Tetragonal TaHg5 from first principles

TaHg5 was derived from TaAu5 (P4/mmm) by replacing Au by Hg.

The geometry is from PBEsol (VASP, 450 eV cutoff) under symmetry constraints. Values from the machine-learned potential SevenNet-l3i5 and r2SCAN (VASP) follow a separate relaxation.

Computing times, on virtual CPUs of a shared Intel Xeon server
Method | k-points | One run
PBEsol (VASP) | 12×12×3 | 83 s on 1 CPU
TM (VASP) | 12×12×3 | 3.5 min on 1 CPU
r2SCAN (VASP) | 12×12×3 | 3.2 min on 4 CPUs
SevenNet-l3i5 | n/a | under 1 s on 1 CPU
One run is the wall time to compute the 6-atom cell from scratch, at fixed geometry with those k-points, plus any analysis of its bands, orbitals and charges, which differs between methods.

A machine-learned potential finds that this structure, once disturbed, distorts and gains at least 38 meV per atom. The density of states is a broadened average over interpolated bands, and can be 20% or more from the value at the Fermi level itself.

The crystal is tetragonal (P4/mmm). Its primitive cell in POSCAR format:
TaHg5
1.0
2.9779 0 0
0 0 -2.9779
0 14.3309 0
Ta Hg
1 5
Direct
0 0 0
0.5 0.5 0.5
0 0 0.3221
0 0 0.6779
0.5 0.5 0.1465
0.5 0.5 0.8535

Formation energy (eV/atom): PBEsol gives 0.197, SevenNet-l3i5 gives 0.215, r2SCAN gives 0.268
Volume per atom (Å³): PBEsol gives 21.18, SevenNet-l3i5 gives 24.27, r2SCAN gives 23.31
Density of states at E_F (states/eV per atom): PBEsol gives 0.61, r2SCAN gives 0.49

It has no band gap in PBEsol, and the states at the Fermi level are mainly Ta d and Hg s.

At 0 K, SevenNet-l3i5 finds a vibration that is very soft or unstable. In PBEsol it is unstable against its elements.